Relaxed structures: Hf2Ti2C3N

The amount of P in Hf2Ti2C3N was varied, by putting it in place of one C atom (next to 6 Hf) in cells of 32 and 16 atoms. In each cell the atoms and the lattice relaxed.

Hf2Ti2C3N (R-3m), relaxed in PBEsol (VASP):
{"group": "R-3m", "cell": {"a": 3.142, "c": 30.682}, "sites": [["C", "3b", 0, 0, 0.5], ["C", "6c", 0, 0, 0.2555], ["Hf", "6c", 0, 0, 0.1229], ["N", "3a", 0, 0, 0], ["Ti", "6c", 0, 0, 0.3729]]}

P substituting for C (next to 6 Hf) in Hf2Ti2C3N (R-3m), 8.33% P, relaxed in PBEsol (VASP):
{"group": "R-3m", "cell": {"a": 6.342, "c": 30.974}, "sites": [["C", "6c", 0, 0, 0.2573], ["C", "9d", 0, 0.5, 0.5], ["C", "18h", 0.0012, 0.5006, 0.744], ["Hf", "6c", 0, 0, 0.1233], ["Hf", "18h", 0.0133, 0.5067, 0.8807], ["N", "3a", 0, 0, 0], ["N", "9e", 0, 0.5, 0], ["P", "3b", 0, 0, 0.5], ["Ti", "6c", 0, 0, 0.3719], ["Ti", "18h", 0.0042, 0.5021, 0.6283]]}

P substituting for C (next to 6 Hf) in Hf2Ti2C3N (R-3m), 16.7% P, relaxed in PBEsol (VASP):
16
Lattice="3.1713 0 0 -1.5857 -2.7465 0 0 -1.831 -21.1361" pbc="T T T"
Ti 1.586 -2.746 -20.154
C 0 -3.662 -18.932
Hf 0 -1.831 -17.69
P 1.586 -2.746 -15.852
Hf 0 -3.662 -14.014
C 0 -1.831 -12.772
Ti 1.586 -2.746 -11.55
N 1.586 -0.915 -10.363
Ti 0 -1.831 -9.183
C 1.586 -2.746 -7.99
Hf 1.586 -0.915 -6.627
C 0 -1.831 -5.284
Hf 1.586 -2.746 -3.941
C 1.586 -0.915 -2.578
Ti 0 -1.831 -1.385
N 1.586 -2.746 -0.205
